Computed properties of GaBNSb (Pmn21)

GaBNSb was built from GaAlNP (Pmn21; itself made from GaN by substitution) by replacing Al by B, then replacing P by Sb.

How was it computed?
VASP relaxed the cell in r2SCAN, with PBE PAW potentials (B, N, Ga_d, Sb), a 520 eV cutoff, Gaussian smearing of 0.1 eV. A copy was also relaxed with PBEsol (VASP), the machine-learned potential PET-MAD-S 1.6 and MS2 (VASP).

Computing times, on virtual CPUs of a shared Intel Xeon server
Method | k-points | One run
r2SCAN (VASP) | 11×7×7 | 5.5 min on 1 CPU
PBEsol (VASP) | 11×7×7 | 2.3 min on 1 CPU
MS2 (VASP) | 11×7×7 | 4 min on 2 CPUs
PET-MAD-S 1.6 | n/a | under 1 s on 1 CPU
One run is the wall time to compute the 8-atom cell from scratch, at fixed geometry with those k-points, plus any analysis of its bands, orbitals and charges, which differs between methods.

The density of states is a broadened average over interpolated bands, and can be 20% or more from the value at the Fermi level itself.

Where are the atoms?
The crystal is orthorhombic, Pmn21 (No. 31), with a = 3.474 Å, b = 5.965 Å, c = 5.728 Å. Its sites are N 2a (0, 0.412, 0.908); B 2a (0, 0.159, 0.956); Sb 2a (0, 0.056, 0.339); Ga 2a (0, 0.448, 0.547).

What is known of its stability?
At 0 K, PBEsol finds no imaginary vibration at the zone centre.

What does the calculation predict?
Formation energy (eV/atom): r2SCAN gives 0.011, PBEsol gives 0.010, PET-MAD-S 1.6 gives 0.026, MS2 gives 0.052
Volume per atom (Å³): r2SCAN gives 14.84, PBEsol gives 14.65, PET-MAD-S 1.6 gives 14.76, MS2 gives 14.62
Bulk modulus (GPa): PBEsol gives 115, PET-MAD-S 1.6 gives 111
Density of states at E_F (states/eV per atom): r2SCAN gives 0.07, PBEsol gives 0.10, MS2 gives 0.08
Shear modulus (GPa): PBEsol gives 75, PET-MAD-S 1.6 gives 77
Debye temperature from elasticity (K): PBEsol gives 470, PET-MAD-S 1.6 gives 477
Highest phonon at Γ (cm⁻¹): PBEsol gives 908, PET-MAD-S 1.6 gives 887

It has no band gap in r2SCAN.